Crystal record: Sn4Se4S (Cm)

This crystal was derived from Sn4S5 (I4/m) by replacing 80% of the S by Se in an ordered pattern.

Method
Structure relaxed by r2SCAN in the program VASP. Also run on that structure: the hybrid HSE06 (VASP). Relaxed separately: PBEsol (GPAW) and the machine-learned potential MACE-MPA-0.

Computing times, on virtual CPUs of a shared AMD EPYC server
Method | k-points | One run
r2SCAN (VASP) | 6×6×6 | not given
r2SCAN (GPAW) | 6×6×6 | 4.8 min on 8 CPUs
PBEsol (GPAW) | 6×6×6 | 2.7 min on 6 CPUs
MS-B86bl (VASP) | 6×6×6 | not given
revTPSS (VASP) | 6×6×6 | not given
HSE06 (VASP) | 6×6×6 | not given
MACE-MPA-0 | n/a | under 1 s on 1 CPU
One run is the wall time to compute the 9-atom cell from scratch, at fixed geometry with those k-points, plus any analysis of its bands, orbitals and charges, which differs between methods. HSE06 (VASP) takes its exact exchange from every second k-point along each axis.

The formation energy's elemental references include the S8 molecule. HSE06 tends to make a metal's bands too wide and its moments too large, so a GGA is often nearer to measurement. The density of states is a broadened average over interpolated bands, and can be 20% or more from the value at the Fermi level itself.

Structure
data_Sn4Se4S
_symmetry_space_group_name_H-M 'Cm'
_symmetry_Int_Tables_number 8
_cell_length_a 12.945
_cell_length_b 5.795
_cell_length_c 9.108
_cell_angle_alpha 90
_cell_angle_beta 134.63
_cell_angle_gamma 90
loop_
_atom_site_label
_atom_site_fract_x
_atom_site_fract_y
_atom_site_fract_z
Se1 0.9995 0 0.0003
Se2 0.598 0 0.404
Se3 0.399 0 0.5965
Se4 0.1943 0 0.7926
S1 0.8188 0 0.2204
Sn1 0.2938 0 0.2027
Sn2 0.7057 0 0.8005
Sn3 0.0861 0 0.3813
Sn4 0.9049 0 0.6017

Stability
At 0 K, MACE-MPA-0 finds a vibration that is very soft or unstable.

Properties
Property | r2SCAN | HSE06 | PBEsol | MACE-MPA-0
Formation energy (eV/atom) | −0.378 | n/a | −0.389 | −0.388
Volume per atom (Å³) | 27.01 | n/a | 26.07 | 27.37
Density of states within 0.4 eV of E_F (states/eV per atom) | 0.41 | 0.36 | 0.44 | n/a

It has no band gap in r2SCAN, and the states at the Fermi level are mainly Se p and Sn s. It has none in HSE06 either.